U3WN8 (Pm-3m)

U3WN8 was built from UN2 (Fm-3m) by replacing 25% of the U by W in an ordered pattern.

Structure relaxed by r2SCAN in our DFT code. Also run on that structure: the hybrid HSE06 (our DFT code). Relaxed separately: PBEsol (our DFT code).

Computing times, on virtual CPUs of a shared Intel Xeon server
Method | k-points | One run
r2SCAN (our DFT code) | 6×6×6 | 2.2 min on 1 CPU
r2SCAN (VASP) | 6×6×6 | not given
PBEsol (our DFT code) | 6×6×6 | 67 s on 1 CPU
TM (VASP) | 6×6×6 | not given
HSE06 (our DFT code) | 4×4×4 | 2.5 min on 2 CPUs
HISS (our DFT code) | 4×4×4 | 3.3 min on 2 CPUs
One run is the wall time to compute the 12-atom cell from scratch, at fixed geometry with those k-points, plus any analysis of its bands, orbitals and charges, which differs between methods.

A machine-learned potential finds that this structure, once disturbed, distorts and gains at least 104 meV per atom. Spin-orbit coupling is left out of the properties listed below, though the crystal holds W. Spin-orbit coupling is left out of the properties listed below, though it is strong in a 5f shell. Spin-orbit coupling splits 5f bands by about 1 eV, so the gaps, masses and densities of states of a method without it are rough.

Property | r2SCAN | HSE06 | PBEsol
Band gap (eV) | 0.74 | 1.33 | 0.51
Formation energy (eV/atom) | −1.035 | n/a | −0.960
Volume per atom (Å³) | 11.53 | n/a | 11.30
Bulk modulus (GPa) | n/a | n/a | 286

In r2SCAN the gap is indirect; the valence edge is mainly N p and U f; the conduction edge is mainly U f. In VASP, r2SCAN gives a formation energy of −1.118 eV/atom. The hybrid HISS in our DFT code disagrees on the band gap, giving 1.69 eV.

At 0 K, PBEsol finds it unstable, with imaginary vibration at the zone centre (down to 397i cm⁻¹).

The crystal is cubic (Pm-3m). Its primitive cell in POSCAR format:
U3WN8
1.0
0 5.1719 0
0 0 5.1719
5.1719 0 0
N W U
8 1 3
Direct
0.2436 0.2436 0.2436
0.2436 0.7564 0.7564
0.7564 0.2436 0.7564
0.7564 0.7564 0.2436
0.7564 0.7564 0.7564
0.7564 0.2436 0.2436
0.2436 0.7564 0.2436
0.2436 0.2436 0.7564
0 0 0
0 0.5 0.5
0.5 0 0.5
0.5 0.5 0